Relaxed structures: CrPb2O5

One point defect at a time was put into CrPb2O5: Pb vacancy (3-fold site); Pb interstitial. The perfect cell has 32 atoms. Its lattice was held, and the atoms relaxed.

CrPb2O5 (C2/m), relaxed in PBE:
{"group": "C2/m", "cell": {"a": 14.136, "b": 5.824, "c": 7.3, "beta": 113.35}, "sites": [["Cr", "4i", 0.1736, 0, 0.1578], ["O", "4h", 0, 0.2517, 0.5], ["O", "4i", 0.1063, 0, 0.9117], ["O", "4i", 0.2009, 0.5, 0.7904], ["O", "8j", 0.1462, 0.2293, 0.2613], ["Pb", "4i", 0.0183, 0.5, 0.7607], ["Pb", "4i", 0.1411, 0, 0.6027]]}

A neutral Pb vacancy (3-fold site) in CrPb2O5 (C2/m), 32-atom cell, relaxed in PBE:
31
Lattice="7.0679 -2.912 0.0596 4.1177 2.912 6.7372 -2.9502 -5.824 6.6775" pbc="T T T"
O 5.271 -2.742 0.632
O 1.143 -1.191 1.473
Pb 3.905 -2.918 2.653
O 5.589 -4.446 3.429
O 5.601 -1.514 3.44
Pb 7.263 -2.955 4.174
O 2.016 -4.45 4.554
O 2.92 -1.935 4.89
O 2.944 1.847 5.023
Pb 5.276 -6.003 5.131
Pb 5.05 -0.116 5.19
Cr 1.963 -3.098 5.581
O 7.456 -0.644 5.647
O 0.416 -2.504 5.663
Cr 8.983 -0.018 5.766
O -0.745 -5.549 6.06
O 5.836 -3.157 6.169
O 2.504 -3.477 7.062
Cr -0.854 -5.73 7.747
Cr 6.118 -2.69 7.736
O 5.542 -1.17 7.949
O 7.72 -2.669 8.103
Pb 3.207 0.008 8.34
O 5.535 -7.295 8.434
O 0.649 -6.001 8.394
Pb 3.163 -5.749 8.425
O 5.293 -3.714 8.799
O 3.3 -1.375 10.162
O 3.088 -4.571 10.376
Pb 4.463 -3.034 10.798
O 6.081 -4.325 11.679

A neutral Pb interstitial in CrPb2O5 (C2/m), 32-atom cell, spin-polarized, relaxed in PBE:
33
Lattice="7.0679 -2.912 0.0596 4.1177 2.912 6.7372 -2.9502 -5.824 6.6775" pbc="T T T"
O 5.541 -2.514 0.7
O 1.222 -1.422 1.449
Pb 3.912 -2.831 2.525
O 5.554 -4.393 3.243
O 5.665 -1.514 3.511
Pb 7.262 -3.085 4.135
O 2.776 -4.238 4.56
Pb 4.563 -5.799 4.762
O 0.572 -2.735 4.95
O 2.991 -1.524 4.9
O 3.075 1.634 5.241
Pb 5.196 -0.19 5.33
Cr 2.202 -2.888 5.405
O 7.628 -0.327 5.777
Cr 9.242 0.019 5.864
O -0.864 -5.317 6.249
O 5.878 -3.172 6.219
O 2.124 -3.062 7.071
Pb 6.562 -5.81 7.153
Cr -0.876 -5.867 7.866
Cr 6.044 -2.774 7.858
O 7.656 -2.575 8.224
Pb 3.03 -0.062 8.2
O 0.707 -5.97 8.419
O 5.167 -1.464 8.357
Pb 3.21 -5.918 8.494
O 5.465 -4.122 8.706
O 5.471 -7.474 8.769
Pb 1.015 -3.255 9.813
O 2.506 -1.517 9.968
O 2.832 -4.469 10.342
Pb 4.401 -2.753 10.791
O 6.683 -4.534 11.512
